HgZn2Se3 (Cc)

The starting structure is a calculated one from the Alexandria database (agm005849740).

HSE06: hybrid DFT (our DFT code), gave the structure
r2SCAN: meta-GGA DFT (our DFT code), relaxed for itself
PET-OMat-S: machine-learned potential, relaxed for itself

Computing times, on virtual CPUs of a shared AMD EPYC server
Method | k-points | One run
HSE06 (our DFT code) | 4×4×4 | 2.4 min on 4 CPUs
HSE06 (VASP) | 2×2×2 | not given
r2SCAN (our DFT code) | 4×4×4 | 66 s on 2 CPUs
r2SCAN+rVV10 (our DFT code) | 4×4×4 | 59 s on 4 CPUs
OFR2 (VASP) | 4×4×4 | not given
HSE03 (our DFT code) | 2×2×2 | 68 s on 1 CPU
PET-OMat-S | n/a | under 1 s on 1 CPU
One run is the wall time to compute the 12-atom cell from scratch, at fixed geometry with those k-points, plus any analysis of its bands, orbitals and charges, which differs between methods. Semilocal runs correct the energies, forces and stresses of HSE06 (VASP) for a coarse k-mesh, and a single run's time leaves them out.

Spin-orbit coupling is left out of the properties listed below, though the crystal holds Hg.

The crystal is monoclinic (Cc). Its primitive cell in extended XYZ format, in Å:
12
Lattice="3.5801 -6.2173 -0.0013 3.5801 6.2173 -0.0013 -2.3525 0 6.754" pbc="T T T"
Zn 3.587 -1.032 0.012
Zn 2.411 1.032 3.389
Zn 2.411 -3.06 3.397
Zn 3.587 3.06 0.02
Se 3.479 -1.019 2.491
Se 2.303 1.019 5.868
Se 2.499 -2.967 5.88
Se 3.675 2.967 2.503
Se 0.065 1.158 2.655
Se -1.111 -1.158 6.032
Hg 3.578 -5.132 0.002
Hg 2.402 5.132 3.379

Property | Method and value
Band gap (eV) | HSE06 gives 1.35, r2SCAN gives 0.86
Formation energy (eV/atom) | HSE06 gives −0.680, r2SCAN gives −0.641, PET-OMat-S gives −0.529
Volume per atom (Å³) | HSE06 gives 25.05, r2SCAN gives 24.75, PET-OMat-S gives 25.78
Bulk modulus (GPa) | PET-OMat-S gives 50
Harmonic-mean electron mass (m_e) | r2SCAN gives 0.077
Harmonic-mean hole mass (m_e) | r2SCAN gives 0.20

In HSE06 the gap is direct; the valence edge is mainly Se p; the conduction edge is mainly Se s, Zn s and Hg s. Local-orbital LDA in the program SIESTA disagrees on the band gap, giving 0.31 eV. PBEsol in our DFT code disagrees on the band gap, giving 0.37 eV.

At 0 K, PBEsol in our DFT code finds no imaginary vibration at the zone centre.